Crystal record: Cu4S2TeSe (P-6m2)

This crystal was modelled from Fe2SSe (P-6m2; itself made from FeSe by substitution) by making a 1 + 1 superlattice of Se and Te (0001) planes, then replacing Fe by Cu.

We optimised the atoms and lattice with plane-wave PBEsol in Quantum ESPRESSO, keeping the symmetry. For comparison we relaxed it with the machine-learned potential MACE-MPA-0.

Computing times, on virtual CPUs of a shared server
Method | k-points | One run
PBEsol (Quantum ESPRESSO) | 12×12×4 | 2.8 min on 8 CPUs
r2SCAN (VASP) | 12×12×4 | not given
MACE-MPA-0 | n/a | under 1 s on 1 CPU
One run is the wall time to compute the 8-atom cell from scratch, at fixed geometry with those k-points, plus any analysis of its bands, orbitals and charges, which differs between methods.

A machine-learned potential finds that this structure, once disturbed, distorts and gains at least 41 meV per atom. The formation energy's elemental references include the S8 molecule. The density of states is a broadened average over interpolated bands, and can be 20% or more from the value at the Fermi level itself.

Method | Formation energy (eV/atom) | Volume per atom (Å³) | Density of states at E_F (states/eV per atom)
PBEsol | −0.044 | 16.15 | 0.69
MACE-MPA-0 | −0.049 | 16.95 | n/a

It has no band gap in PBEsol.

At 0 K, MACE-MPA-0 finds it unstable, with imaginary vibration at the zone centre (down to 30i cm⁻¹).

Hexagonal, P-6m2 (No. 187), with a = 3.658 Å, c = 11.149 Å
S 2i (2/3, 1/3, 0.2581)
Cu 2g (0, 0, 0.1556), 2g (0, 0, 0.3791)
Te 1c (1/3, 2/3, 0)
Se 1d (1/3, 2/3, 1/2)